Relaxed structures: ZrSe2

The crystal structure of ZrSe2 was changed from R-3m to octahedral (1T) or trigonal prismatic (2H). The composition was held, and the atoms and the lattice relaxed within each structure's symmetry.

ZrSe2 (R-3m), relaxed in rev-vdW-DF2 (Quantum ESPRESSO):
{"group": "R-3m", "cell": {"a": 3.776, "c": 19.091}, "sites": [["Se", "6c", 0, 0, 0.2507], ["Zr", "3a", 0, 0, 0]]}

ZrSe2 (P-3m1), relaxed in rev-vdW-DF2 (Quantum ESPRESSO):
{"group": "P-3m1", "cell": {"a": 3.772, "c": 6.172}, "sites": [["Se", "2d", "1/3", "2/3", 0.2562], ["Zr", "1a", 0, 0, 0]]}

ZrSe2 (P63/mmc), relaxed in rev-vdW-DF2 (Quantum ESPRESSO):
{"group": "P6_3/mmc", "cell": {"a": 3.686, "c": 12.946}, "sites": [["Se", "4f", "1/3", "2/3", 0.6203], ["Zr", "2c", "1/3", "2/3", 0.25]]}
